Crystal record: MnZnTiO4 (Imma)

The starting structure is that of ZnCr2O4 (Fd-3m), with Cr replaced by equal parts of Mn and Ti in one ordered arrangement.

The geometry is from PBE (Quantum ESPRESSO, 45 Ry cutoff) under symmetry constraints. Values from the machine-learned potential SevenNet-0 follow a separate relaxation.

Computing times, on virtual CPUs of a shared server
Method | k-points | One run
PBE (Quantum ESPRESSO) | 7×7×7 | 9 min on 16 CPUs
SevenNet-0 | n/a | under 1 s on 1 CPU
One run is the wall time to compute the 14-atom cell from scratch, at fixed geometry with those k-points, plus any analysis of its bands, orbitals and charges, which differs between methods.

The density of states is a broadened average over interpolated bands, and can be 20% or more from the value at the Fermi level itself. PBE often misses the gap of magnetic compounds like this one. The formation energy's elemental references include antiferromagnetic fcc Mn. The spins were started parallel, and another order may lie lower.

The crystal is orthorhombic (Imma). Its primitive cell in extended XYZ format, in Å:
14
Lattice="4.4095 -3.0089 3.0006 4.4095 3.0089 -3.0006 -4.4095 3.0089 3.0006" pbc="T T T"
O 0.035 1.353 4.501
O 1.987 0 2.907
O -0.035 1.353 1.5
O 1.987 0 0.093
O 4.445 1.656 1.5
O 2.423 3.009 2.907
O 4.374 1.656 -1.5
O 2.423 3.009 0.093
Ti 0 0 3.001
Ti 0 0 0
Mn 2.205 -1.504 1.5
Mn 2.205 1.504 1.5
Zn 5.617 0 1.5
Zn -1.208 3.009 1.5

Property | PBE | SevenNet-0
Formation energy (eV/atom) | −2.086 | n/a
Spin moment per atom (μB) | 0.70 | n/a
Volume per atom (Å³) | 11.37 | 11.58
Bulk modulus (GPa) | n/a | 143
Density of states within 0.4 eV of E_F (states/eV per atom) | 0.32 | n/a

It has no band gap in PBE, and the states at the Fermi level are mainly Ti d and Mn d.

At 0 K, SevenNet-0 finds it unstable, with imaginary vibration at the zone centre (down to 104i cm⁻¹).